Relaxed structures: MnPd6Ni

In MnPd6Ni, one Pd atom in 24 (next to 2 Mn, 2 Ni and 8 Pd) was replaced by Li, Ag or Au. All runs used one cell of 32 atoms, in which the atoms and the lattice relaxed.

MnPd6Ni (P4/mmm), spin-polarized, relaxed in PBEsol:
{"group": "P4/mmm", "cell": {"a": 3.818, "c": 7.673}, "sites": [["Mn", "1a", 0, 0, 0], ["Ni", "1b", 0, 0, 0.5], ["Pd", "1c", 0.5, 0.5, 0], ["Pd", "1d", 0.5, 0.5, 0.5], ["Pd", "4i", 0, 0.5, 0.2533]]}

Li substituting for Pd (next to 2 Mn, 2 Ni and 8 Pd) in MnPd6Ni (P4/mmm), 1 in 24, spin-polarized, relaxed in r2SCAN (doubtful: the cells may be in different spin or electronic states, so their differences needn't come from the stated change):
32
Lattice="0 7.747 0 -7.6567 0 0 3.8284 3.8735 7.7699" pbc="T T T"
Mn -3.828 0.018 0.01
Pd -5.805 1.937 0.028
Pd -1.851 1.937 0.028
Mn -3.828 3.856 0.01
Pd -5.735 5.81 0.003
Pd -1.922 5.81 0.003
Pd -3.828 5.81 1.949
Pd -3.828 1.937 2.003
Li 0 1.937 2.033
Pd -5.792 3.851 1.975
Pd -1.865 3.851 1.975
Pd 0 5.81 2.002
Pd -5.792 7.77 1.975
Pd -1.865 7.77 1.975
Pd -1.877 1.937 3.861
Pd 1.877 1.937 3.861
Ni -3.828 3.87 3.869
Ni 0 3.89 3.901
Pd -5.74 5.81 3.875
Pd -1.916 5.81 3.875
Ni 0 7.73 3.901
Ni -3.828 7.75 3.869
Pd -1.913 3.875 5.791
Pd 1.913 3.875 5.791
Pd -3.828 5.81 5.758
Pd 0 5.81 5.832
Pd -1.913 7.746 5.791
Pd 1.913 7.746 5.791
Pd -3.828 9.684 5.792
Pd 0 9.684 5.765
Mn -3.828 7.78 7.742
Mn -3.828 11.588 7.742

Li substituting for Pd (next to 2 Mn, 2 Ni and 8 Pd) in MnPd6Ni (P4/mmm), 1 in 24, spin-polarized, relaxed in PBEsol:
32
Lattice="0 7.6494 0 -7.5838 0 0 3.7919 3.8247 7.667" pbc="T T T"
Mn -3.792 0.017 0.011
Pd -5.741 1.912 0.023
Pd -1.843 1.912 0.023
Mn -3.792 3.808 0.011
Pd -5.686 5.737 0.007
Pd -1.898 5.737 0.007
Pd -3.792 1.912 1.944
Pd -5.731 3.8 1.944
Pd -1.853 3.8 1.944
Pd -3.792 5.737 1.937
Pd 0 5.737 1.937
Pd -5.731 7.674 1.944
Pd -1.853 7.674 1.944
Li 0 1.912 1.998
Pd -1.848 1.912 3.813
Pd 1.848 1.912 3.813
Ni -3.792 3.813 3.815
Ni 0 3.838 3.845
Pd -5.693 5.737 3.82
Pd -1.891 5.737 3.82
Ni 0 7.637 3.845
Ni -3.792 7.661 3.815
Pd -1.895 3.826 5.723
Pd 1.895 3.826 5.723
Pd -3.792 5.737 5.709
Pd 0 5.737 5.743
Pd -1.895 7.648 5.723
Pd 1.895 7.648 5.723
Pd -3.792 9.562 5.706
Pd 0 9.562 5.737
Mn -3.792 7.674 7.645
Mn -3.792 11.449 7.645

Ag substituting for Pd (next to 2 Mn, 2 Ni and 8 Pd) in MnPd6Ni (P4/mmm), 1 in 24, spin-polarized, relaxed in r2SCAN (doubtful: the cells may be in different spin or electronic states, so their differences needn't come from the stated change):
32
Lattice="0 7.7472 0 -7.7355 0 0 3.8677 3.8736 7.7736" pbc="T T T"
Pd -3.868 1.937 2
Ag 0 1.937 1.984
Pd -5.794 3.882 1.978
Pd -1.941 3.882 1.978
Pd -3.868 5.81 1.957
Pd 0 5.81 2.006
Pd -5.794 7.739 1.978
Pd -1.941 7.739 1.978
Ni -3.868 3.878 3.888
Ni 0 3.897 3.907
Pd -1.935 5.81 3.888
Pd 1.935 5.81 3.888
Ni -3.868 7.743 3.888
Ni 0 7.724 3.907
Pd -5.78 9.684 3.893
Pd -1.955 9.684 3.893
Pd 0 9.684 5.748
Pd -1.934 3.875 5.797
Pd 1.934 3.875 5.797
Pd -3.868 5.81 5.766
Pd 0 5.81 5.817
Pd -1.934 7.746 5.797
Pd 1.934 7.746 5.797
Pd -3.868 9.684 5.822
Mn -3.868 7.779 7.748
Mn -3.868 11.589 7.748
Mn 0 3.876 7.768
Pd -1.94 5.81 7.772
Pd 1.94 5.81 7.772
Mn 0 7.744 7.768
Pd -1.923 9.684 7.771
Pd 1.923 9.684 7.771

Ag substituting for Pd (next to 2 Mn, 2 Ni and 8 Pd) in MnPd6Ni (P4/mmm), 1 in 24, spin-polarized, relaxed in PBEsol:
32
Lattice="0 7.6478 0 -7.6511 0 0 3.8255 3.8239 7.6801" pbc="T T T"
Pd -3.826 1.912 1.939
Pd -5.727 3.832 1.946
Pd -1.924 3.832 1.946
Pd -3.826 5.736 1.944
Pd 0 5.736 1.943
Pd -5.727 7.64 1.946
Pd -1.924 7.64 1.946
Ag 0 1.912 1.96
Ni -3.826 3.825 3.84
Pd -1.911 5.736 3.839
Pd 1.911 5.736 3.839
Ni -3.826 7.647 3.84
Pd -5.721 9.56 3.847
Pd -1.93 9.56 3.847
Ni 0 3.842 3.855
Ni 0 7.63 3.855
Pd -1.913 3.825 5.735
Pd 1.913 3.825 5.735
Pd -3.826 5.736 5.734
Pd 0 5.736 5.734
Pd -1.913 7.646 5.735
Pd 1.913 7.646 5.735
Pd -3.826 9.56 5.745
Pd 0 9.56 5.725
Mn 0 3.826 7.676
Pd -1.913 5.736 7.677
Pd 1.913 5.736 7.677
Mn 0 7.645 7.676
Mn -3.826 7.671 7.66
Pd -1.907 9.56 7.679
Pd 1.907 9.56 7.679
Mn -3.826 11.448 7.66

Au substituting for Pd (next to 2 Mn, 2 Ni and 8 Pd) in MnPd6Ni (P4/mmm), 1 in 24, spin-polarized, relaxed in r2SCAN (doubtful: the cells may be in different spin or electronic states, so their differences needn't come from the stated change):
32
Lattice="0 7.7448 0 -7.7491 0 0 3.8746 3.8724 7.7689" pbc="T T T"
Pd -3.875 1.936 2.005
Au 0 1.936 1.965
Pd -5.795 3.883 1.976
Pd -1.954 3.883 1.976
Pd -3.875 5.809 1.961
Pd 0 5.809 2.004
Pd -5.795 7.734 1.976
Pd -1.954 7.734 1.976
Ni -3.875 3.877 3.889
Ni 0 3.889 3.9
Pd -1.931 5.809 3.888
Pd 1.931 5.809 3.888
Ni -3.875 7.741 3.889
Ni 0 7.728 3.9
Pd -5.794 9.681 3.894
Pd -1.955 9.681 3.894
Pd -1.939 3.873 5.794
Pd 1.939 3.873 5.794
Pd -3.875 5.809 5.755
Pd 0 5.809 5.815
Pd -1.939 7.744 5.794
Pd 1.939 7.744 5.794
Pd -3.875 9.681 5.815
Pd 0 9.681 5.754
Mn -3.875 7.766 7.749
Mn -3.875 11.596 7.749
Mn 0 3.871 7.763
Pd -1.93 5.809 7.762
Pd 1.93 5.809 7.762
Mn 0 7.746 7.763
Pd -1.931 9.681 7.766
Pd 1.931 9.681 7.766

Au substituting for Pd (next to 2 Mn, 2 Ni and 8 Pd) in MnPd6Ni (P4/mmm), 1 in 24, spin-polarized, relaxed in PBEsol:
32
Lattice="0 7.6464 0 -7.6551 0 0 3.8276 3.8232 7.6842" pbc="T T T"
Pd -3.828 1.912 1.94
Pd -5.724 3.835 1.946
Pd -1.931 3.835 1.946
Pd -3.828 5.735 1.947
Pd 0 5.735 1.943
Pd -5.724 7.635 1.946
Pd -1.931 7.635 1.946
Au 0 1.912 1.955
Ni -3.828 3.827 3.846
Pd -1.911 5.735 3.844
Pd 1.911 5.735 3.844
Ni -3.828 7.643 3.846
Ni 0 3.837 3.855
Ni 0 7.633 3.855
Pd -5.719 9.558 3.853
Pd -1.936 9.558 3.853
Pd -1.915 3.824 5.738
Pd 1.915 3.824 5.738
Pd -3.828 5.735 5.735
Pd 0 5.735 5.738
Pd -1.915 7.646 5.738
Pd 1.915 7.646 5.738
Pd -3.828 9.558 5.748
Pd 0 9.558 5.732
Mn 0 3.822 7.679
Pd -1.905 5.735 7.677
Pd 1.905 5.735 7.677
Mn 0 7.647 7.679
Mn -3.828 7.663 7.669
Pd -1.91 9.558 7.682
Pd 1.91 9.558 7.682
Mn -3.828 11.453 7.669
